Trigonal BaMnP2S8 from first principles

The starting structure is a calculated one from the Alexandria database (agm004883295).

Structure relaxed by r2SCAN in our DFT code. Also run on that structure: the hybrid HSE06 (our DFT code) and PBEsol+U (VASP; U = 4 eV on Mn d). Relaxed separately: PBEsol (our DFT code).

Computing times, on virtual CPUs of a shared AMD EPYC server
Method | k-points | One run
r2SCAN (our DFT code) | 5×5×3 | 74 s on 1 CPU
r2SCAN (GPAW) | 5×5×3 | not given
PBEsol (our DFT code) | 5×5×3 | 42 s on 1 CPU
PBEsol+U (VASP) | 5×5×3 | not given
r2SCAN+rVV10 (our DFT code) | 5×5×3 | 40 s on 1 CPU
HSEsol (our DFT code) | 3×3×2 | 69 s on 1 CPU
HSE06 (our DFT code) | 3×3×2 | 64 s on 1 CPU
PBEsol+DMFT (w2dynamics) | 6×6×4 | not given
One run is the wall time to compute the 12-atom cell from scratch, at fixed geometry with those k-points, plus any analysis of its bands, orbitals and charges, which differs between methods. Semilocal runs correct the energies, forces and stresses of HSEsol (our DFT code) and HSE06 (our DFT code) for a coarse k-mesh, and a single run's time leaves them out. DMFT's k-points and times are for primitive cells, which can have fewer atoms, and one run covers its bands and all the iterations of its loop.

The formation energy's elemental references include antiferromagnetic fcc Mn, orthorhombic P and the S8 molecule. The HSE06 k-mesh is coarse, which can put its gap about 0.1 eV off. Bulk BaMnP2S8 was computed with parallel spins. At its relaxed geometry under PBEsol, the lower of two antiparallel starts ends within 15 meV per magnetic atom, so the true order is left open. That test may not hold for r2SCAN, which finds much larger moments.

Property | Method and value
Band gap (eV) | r2SCAN gives 0.48, HSE06 gives 0.62, PBEsol gives 0.39, PBEsol+U gives 0.11
Formation energy (eV/atom) | r2SCAN gives −0.789, PBEsol gives −0.669
Spin moment per atom (μB) | r2SCAN gives 0.25, HSE06 gives 0.25, PBEsol gives 0.25, PBEsol+U gives 0.25
Volume per atom (Å³) | r2SCAN gives 21.62, PBEsol gives 20.30
Bulk modulus (GPa) | PBEsol gives 36
Harmonic-mean electron mass (m_e) | r2SCAN gives 1.745, HSE06 gives 1.349

In r2SCAN the valence edge is mainly S p; the conduction edge is mainly S p and Mn d. Local-orbital LDA in the program SIESTA disagrees on the harmonic-mean electron mass, giving 0.568 m_e. Dynamical mean-field theory (PBEsol+DMFT in w2dynamics; U = 6 eV and J = 0.76 eV on Mn d; a static U of 2 eV on P p and 3 eV on S p) describes the paramagnet at 600 K. Such results depend on U and J, and a gap is typically 0.6 eV off. The paramagnet is an insulator, whose states are 4% Mn d just below the gap and 35% just above. It has a gap of about 0.9 eV and unscreened d moments of up to 3.3 μB.

At 0 K, PBEsol finds no imaginary vibration at the zone centre.

Trigonal, P-3 (No. 147), with a = 5.881 Å, c = 8.663 Å
P 2d (1/3, 2/3, 0.273)
S 2d (1/3, 2/3, 0.042), 6g (0.3217, 0.3191, 0.334)
Mn 1b (0, 0, 1/2)
Ba 1a (0, 0, 0)

Mn has 6 S at 2.37 Å; P has 4 S at 2.00 to 2.08 Å.